Tetragonal ScCu2P2 from first principles

ScCu2P2 was built from LaCu2P2 (P4/nmm) by replacing La by Sc.

We optimised the atoms and lattice with plane-wave PBEsol in VASP, keeping the symmetry. We then ran the hybrid HSE06 (VASP) on the result. For comparison we relaxed it with the machine-learned potential PET-OMat-S and r2SCAN (VASP).

Computing times, on virtual CPUs of a shared Intel Xeon server
Method | k-points | One run
PBEsol (VASP) | 7×7×3 | 50 s on 2 CPUs
r2SCAN (VASP) | 7×7×3 | 96 s on 6 CPUs
HSE06 (VASP) | 8×8×4 | 27 min on 16 CPUs
PET-OMat-S | n/a | under 1 s on 1 CPU
One run is the wall time to compute the 10-atom cell from scratch, at fixed geometry with those k-points, plus any analysis of its bands, orbitals and charges, which differs between methods. HSE06 (VASP) takes its exact exchange from every second k-point along each axis.

The formation energy's elemental references include orthorhombic P. HSE06 tends to make a metal's bands too wide and its moments too large, so a GGA is often nearer to measurement. The density of states is a broadened average over interpolated bands, and can be 20% or more from the value at the Fermi level itself.

The crystal is tetragonal (P4/nmm). Its primitive cell in POSCAR format:
ScCu2P2
1.0
3.8601 0 0
0 3.8601 0
0 0 9.5856
P Cu Sc
4 4 2
Direct
0 0 0.5
0.5 0.5 0.5
0.5 0 0.8599
0 0.5 0.1401
0 0 0
0.5 0.5 0
0.5 0 0.633
0 0.5 0.367
0.5 0 0.2492
0 0.5 0.7508

Method | Formation energy (eV/atom) | Volume per atom (Å³) | Density of states at E_F (states/eV per atom)
PBEsol | −0.506 | 14.28 | 0.42
HSE06 | n/a | n/a | 0.22
PET-OMat-S | −0.473 | 14.71 | n/a
r2SCAN | −0.495 | 14.72 | 0.32

It has no band gap in PBEsol. It has none in HSE06 either.

At 0 K, PET-OMat-S finds almost no stiffness against one strain.